Relaxed structures: Mg3Zn5O8

In Mg3Zn5O8, every Mg atom was replaced by Ca or Cd. Each began in the structure of Mg3Zn5O8, and the atoms and the lattice relaxed within its symmetry.

Mg3Zn5O8 (P3m1), relaxed in r2SCAN (our DFT code):
{"group": "P3m1", "cell": {"a": 3.254, "c": 20.605}, "sites": [["Mg", "1b", "1/3", "2/3", 0.2481], ["Mg", "1b", "1/3", "2/3", 0.749], ["Mg", "1b", "1/3", "2/3", 0.9986], ["O", "1b", "1/3", "2/3", 0.0947], ["O", "1b", "1/3", "2/3", 0.3443], ["O", "1b", "1/3", "2/3", 0.5963], ["O", "1b", "1/3", "2/3", 0.8451], ["O", "1c", "2/3", "1/3", 0.2208], ["O", "1c", "2/3", "1/3", 0.4707], ["O", "1c", "2/3", "1/3", 0.7216], ["O", "1c", "2/3", "1/3", 0.9713], ["Zn", "1b", "1/3", "2/3", 0.4998], ["Zn", "1c", "2/3", "1/3", 0.1249], ["Zn", "1c", "2/3", "1/3", 0.3744], ["Zn", "1c", "2/3", "1/3", 0.6255], ["Zn", "1c", "2/3", "1/3", 0.8753]]}

Mg3Zn5O8 (P3m1), relaxed in SOGGA (VASP):
{"group": "P3m1", "cell": {"a": 3.256, "c": 20.579}, "sites": [["Mg", "1b", "1/3", "2/3", 0.248], ["Mg", "1b", "1/3", "2/3", 0.7488], ["Mg", "1b", "1/3", "2/3", 0.9984], ["O", "1b", "1/3", "2/3", 0.0948], ["O", "1b", "1/3", "2/3", 0.3445], ["O", "1b", "1/3", "2/3", 0.5963], ["O", "1b", "1/3", "2/3", 0.8452], ["O", "1c", "2/3", "1/3", 0.2209], ["O", "1c", "2/3", "1/3", 0.4708], ["O", "1c", "2/3", "1/3", 0.7216], ["O", "1c", "2/3", "1/3", 0.9713], ["Zn", "1b", "1/3", "2/3", 0.4998], ["Zn", "1c", "2/3", "1/3", 0.1249], ["Zn", "1c", "2/3", "1/3", 0.3744], ["Zn", "1c", "2/3", "1/3", 0.6255], ["Zn", "1c", "2/3", "1/3", 0.8753]]}

Mg3Zn5O8 (P3m1), relaxed in r2SCAN+rVV10 (our DFT code):
{"group": "P3m1", "cell": {"a": 3.246, "c": 20.539}, "sites": [["Mg", "1b", "1/3", "2/3", 0.2482], ["Mg", "1b", "1/3", "2/3", 0.7489], ["Mg", "1b", "1/3", "2/3", 0.9985], ["O", "1b", "1/3", "2/3", 0.0948], ["O", "1b", "1/3", "2/3", 0.3444], ["O", "1b", "1/3", "2/3", 0.5962], ["O", "1b", "1/3", "2/3", 0.8451], ["O", "1c", "2/3", "1/3", 0.2209], ["O", "1c", "2/3", "1/3", 0.4708], ["O", "1c", "2/3", "1/3", 0.7216], ["O", "1c", "2/3", "1/3", 0.9713], ["Zn", "1b", "1/3", "2/3", 0.4998], ["Zn", "1c", "2/3", "1/3", 0.1249], ["Zn", "1c", "2/3", "1/3", 0.3744], ["Zn", "1c", "2/3", "1/3", 0.6254], ["Zn", "1c", "2/3", "1/3", 0.8752]]}

Ca3Zn5O8 (P3m1), relaxed in PBEsol (our DFT code):
{"group": "P3m1", "cell": {"a": 3.416, "c": 21.652}, "sites": [["Ca", "1b", "1/3", "2/3", 0.2557], ["Ca", "1b", "1/3", "2/3", 0.7415], ["Ca", "1b", "1/3", "2/3", 0.9986], ["O", "1b", "1/3", "2/3", 0.1036], ["O", "1b", "1/3", "2/3", 0.3607], ["O", "1b", "1/3", "2/3", 0.5909], ["O", "1b", "1/3", "2/3", 0.8465], ["O", "1c", "2/3", "1/3", 0.2186], ["O", "1c", "2/3", "1/3", 0.4767], ["O", "1c", "2/3", "1/3", 0.7043], ["O", "1c", "2/3", "1/3", 0.9615], ["Zn", "1b", "1/3", "2/3", 0.5001], ["Zn", "1c", "2/3", "1/3", 0.1291], ["Zn", "1c", "2/3", "1/3", 0.3863], ["Zn", "1c", "2/3", "1/3", 0.6145], ["Zn", "1c", "2/3", "1/3", 0.872]]}

Ca3Zn5O8 (P3m1), relaxed in SOGGA (VASP):
{"group": "P3m1", "cell": {"a": 3.419, "c": 21.656}, "sites": [["Ca", "1b", "1/3", "2/3", 0.2558], ["Ca", "1b", "1/3", "2/3", 0.7414], ["Ca", "1b", "1/3", "2/3", 0.9986], ["O", "1b", "1/3", "2/3", 0.1037], ["O", "1b", "1/3", "2/3", 0.361], ["O", "1b", "1/3", "2/3", 0.5909], ["O", "1b", "1/3", "2/3", 0.8465], ["O", "1c", "2/3", "1/3", 0.2187], ["O", "1c", "2/3", "1/3", 0.4769], ["O", "1c", "2/3", "1/3", 0.7041], ["O", "1c", "2/3", "1/3", 0.9615], ["Zn", "1b", "1/3", "2/3", 0.5], ["Zn", "1c", "2/3", "1/3", 0.1291], ["Zn", "1c", "2/3", "1/3", 0.3864], ["Zn", "1c", "2/3", "1/3", 0.6142], ["Zn", "1c", "2/3", "1/3", 0.8719]]}

Ca3Zn5O8 (P3m1), relaxed in r2SCAN+rVV10 (our DFT code):
{"group": "P3m1", "cell": {"a": 3.416, "c": 21.643}, "sites": [["Ca", "1b", "1/3", "2/3", 0.2561], ["Ca", "1b", "1/3", "2/3", 0.7412], ["Ca", "1b", "1/3", "2/3", 0.9987], ["O", "1b", "1/3", "2/3", 0.104], ["O", "1b", "1/3", "2/3", 0.3615], ["O", "1b", "1/3", "2/3", 0.5907], ["O", "1b", "1/3", "2/3", 0.8465], ["O", "1c", "2/3", "1/3", 0.2186], ["O", "1c", "2/3", "1/3", 0.477], ["O", "1c", "2/3", "1/3", 0.7036], ["O", "1c", "2/3", "1/3", 0.9612], ["Zn", "1b", "1/3", "2/3", 0.5001], ["Zn", "1c", "2/3", "1/3", 0.1292], ["Zn", "1c", "2/3", "1/3", 0.3868], ["Zn", "1c", "2/3", "1/3", 0.6138], ["Zn", "1c", "2/3", "1/3", 0.8717]]}

Cd3Zn5O8 (P3m1), relaxed in r2SCAN (our DFT code):
{"group": "P3m1", "cell": {"a": 3.337, "c": 22.149}, "sites": [["Cd", "1b", "1/3", "2/3", 0.0028], ["Cd", "1b", "1/3", "2/3", 0.2594], ["Cd", "1b", "1/3", "2/3", 0.7462], ["O", "1b", "1/3", "2/3", 0.1022], ["O", "1b", "1/3", "2/3", 0.3589], ["O", "1b", "1/3", "2/3", 0.589], ["O", "1b", "1/3", "2/3", 0.8456], ["O", "1c", "2/3", "1/3", 0.2165], ["O", "1c", "2/3", "1/3", 0.474], ["O", "1c", "2/3", "1/3", 0.7032], ["O", "1c", "2/3", "1/3", 0.9598], ["Zn", "1b", "1/3", "2/3", 0.5007], ["Zn", "1c", "2/3", "1/3", 0.1289], ["Zn", "1c", "2/3", "1/3", 0.3856], ["Zn", "1c", "2/3", "1/3", 0.6156], ["Zn", "1c", "2/3", "1/3", 0.8723]]}

Cd3Zn5O8 (P3m1), relaxed in PBEsol (our DFT code):
{"group": "P3m1", "cell": {"a": 3.328, "c": 22.121}, "sites": [["Cd", "1b", "1/3", "2/3", 0.0031], ["Cd", "1b", "1/3", "2/3", 0.2595], ["Cd", "1b", "1/3", "2/3", 0.7466], ["O", "1b", "1/3", "2/3", 0.1021], ["O", "1b", "1/3", "2/3", 0.3587], ["O", "1b", "1/3", "2/3", 0.5891], ["O", "1b", "1/3", "2/3", 0.8455], ["O", "1c", "2/3", "1/3", 0.2164], ["O", "1c", "2/3", "1/3", 0.4739], ["O", "1c", "2/3", "1/3", 0.7034], ["O", "1c", "2/3", "1/3", 0.9599], ["Zn", "1b", "1/3", "2/3", 0.5006], ["Zn", "1c", "2/3", "1/3", 0.1288], ["Zn", "1c", "2/3", "1/3", 0.3853], ["Zn", "1c", "2/3", "1/3", 0.6158], ["Zn", "1c", "2/3", "1/3", 0.8723]]}

Cd3Zn5O8 (P3m1), relaxed in SOGGA (VASP):
{"group": "P3m1", "cell": {"a": 3.329, "c": 22.168}, "sites": [["Cd", "1b", "1/3", "2/3", 0.0033], ["Cd", "1b", "1/3", "2/3", 0.2598], ["Cd", "1b", "1/3", "2/3", 0.7466], ["O", "1b", "1/3", "2/3", 0.1022], ["O", "1b", "1/3", "2/3", 0.3589], ["O", "1b", "1/3", "2/3", 0.589], ["O", "1b", "1/3", "2/3", 0.8455], ["O", "1c", "2/3", "1/3", 0.2163], ["O", "1c", "2/3", "1/3", 0.474], ["O", "1c", "2/3", "1/3", 0.703], ["O", "1c", "2/3", "1/3", 0.9596], ["Zn", "1b", "1/3", "2/3", 0.5006], ["Zn", "1c", "2/3", "1/3", 0.1288], ["Zn", "1c", "2/3", "1/3", 0.3855], ["Zn", "1c", "2/3", "1/3", 0.6155], ["Zn", "1c", "2/3", "1/3", 0.8722]]}

Cd3Zn5O8 (P3m1), relaxed in r2SCAN+rVV10 (our DFT code):
{"group": "P3m1", "cell": {"a": 3.321, "c": 22.113}, "sites": [["Cd", "1b", "1/3", "2/3", 0.0031], ["Cd", "1b", "1/3", "2/3", 0.2597], ["Cd", "1b", "1/3", "2/3", 0.7464], ["O", "1b", "1/3", "2/3", 0.1022], ["O", "1b", "1/3", "2/3", 0.3589], ["O", "1b", "1/3", "2/3", 0.5889], ["O", "1b", "1/3", "2/3", 0.8456], ["O", "1c", "2/3", "1/3", 0.2163], ["O", "1c", "2/3", "1/3", 0.4739], ["O", "1c", "2/3", "1/3", 0.703], ["O", "1c", "2/3", "1/3", 0.9597], ["Zn", "1b", "1/3", "2/3", 0.5007], ["Zn", "1c", "2/3", "1/3", 0.1289], ["Zn", "1c", "2/3", "1/3", 0.3856], ["Zn", "1c", "2/3", "1/3", 0.6156], ["Zn", "1c", "2/3", "1/3", 0.8723]]}

Cd3Zn5O8 (P3m1), held on the lattice of Mg3Zn5O8, relaxed in r2SCAN (our DFT code):
{"group": "P3m1", "cell": {"a": 3.254, "c": 20.605}, "sites": [["Cd", "1b", "1/3", "2/3", 0.0026], ["Cd", "1b", "1/3", "2/3", 0.2598], ["Cd", "1b", "1/3", "2/3", 0.7454], ["O", "1b", "1/3", "2/3", 0.1054], ["O", "1b", "1/3", "2/3", 0.3627], ["O", "1b", "1/3", "2/3", 0.5903], ["O", "1b", "1/3", "2/3", 0.8482], ["O", "1c", "2/3", "1/3", 0.2174], ["O", "1c", "2/3", "1/3", 0.4762], ["O", "1c", "2/3", "1/3", 0.703], ["O", "1c", "2/3", "1/3", 0.9602], ["Zn", "1b", "1/3", "2/3", 0.4982], ["Zn", "1c", "2/3", "1/3", 0.1263], ["Zn", "1c", "2/3", "1/3", 0.3839], ["Zn", "1c", "2/3", "1/3", 0.6119], ["Zn", "1c", "2/3", "1/3", 0.8691]]}

Cd3Zn5O8 (P3m1), held on the lattice of Mg3Zn5O8, relaxed in PBEsol (our DFT code):
{"group": "P3m1", "cell": {"a": 3.255, "c": 20.601}, "sites": [["Cd", "1b", "1/3", "2/3", 0.0028], ["Cd", "1b", "1/3", "2/3", 0.2598], ["Cd", "1b", "1/3", "2/3", 0.7455], ["O", "1b", "1/3", "2/3", 0.1054], ["O", "1b", "1/3", "2/3", 0.3626], ["O", "1b", "1/3", "2/3", 0.5905], ["O", "1b", "1/3", "2/3", 0.8482], ["O", "1c", "2/3", "1/3", 0.2175], ["O", "1c", "2/3", "1/3", 0.4761], ["O", "1c", "2/3", "1/3", 0.7032], ["O", "1c", "2/3", "1/3", 0.9603], ["Zn", "1b", "1/3", "2/3", 0.498], ["Zn", "1c", "2/3", "1/3", 0.1262], ["Zn", "1c", "2/3", "1/3", 0.3836], ["Zn", "1c", "2/3", "1/3", 0.6119], ["Zn", "1c", "2/3", "1/3", 0.8691]]}

Cd3Zn5O8 (P3m1), held on the lattice of Mg3Zn5O8, relaxed in SOGGA (VASP):
{"group": "P3m1", "cell": {"a": 3.256, "c": 20.579}, "sites": [["Cd", "1b", "1/3", "2/3", 0.003], ["Cd", "1b", "1/3", "2/3", 0.2601], ["Cd", "1b", "1/3", "2/3", 0.7456], ["O", "1b", "1/3", "2/3", 0.1059], ["O", "1b", "1/3", "2/3", 0.3633], ["O", "1b", "1/3", "2/3", 0.5904], ["O", "1b", "1/3", "2/3", 0.8485], ["O", "1c", "2/3", "1/3", 0.2174], ["O", "1c", "2/3", "1/3", 0.4763], ["O", "1c", "2/3", "1/3", 0.7027], ["O", "1c", "2/3", "1/3", 0.9601], ["Zn", "1b", "1/3", "2/3", 0.4977], ["Zn", "1c", "2/3", "1/3", 0.126], ["Zn", "1c", "2/3", "1/3", 0.3835], ["Zn", "1c", "2/3", "1/3", 0.6114], ["Zn", "1c", "2/3", "1/3", 0.8688]]}

Cd3Zn5O8 (P3m1), held on the lattice of Mg3Zn5O8, relaxed in r2SCAN+rVV10 (our DFT code):
{"group": "P3m1", "cell": {"a": 3.246, "c": 20.539}, "sites": [["Cd", "1b", "1/3", "2/3", 0.0027], ["Cd", "1b", "1/3", "2/3", 0.2599], ["Cd", "1b", "1/3", "2/3", 0.7454], ["O", "1b", "1/3", "2/3", 0.1057], ["O", "1b", "1/3", "2/3", 0.3629], ["O", "1b", "1/3", "2/3", 0.5904], ["O", "1b", "1/3", "2/3", 0.8484], ["O", "1c", "2/3", "1/3", 0.2174], ["O", "1c", "2/3", "1/3", 0.4762], ["O", "1c", "2/3", "1/3", 0.7029], ["O", "1c", "2/3", "1/3", 0.9601], ["Zn", "1b", "1/3", "2/3", 0.498], ["Zn", "1c", "2/3", "1/3", 0.1262], ["Zn", "1c", "2/3", "1/3", 0.3838], ["Zn", "1c", "2/3", "1/3", 0.6117], ["Zn", "1c", "2/3", "1/3", 0.8689]]}
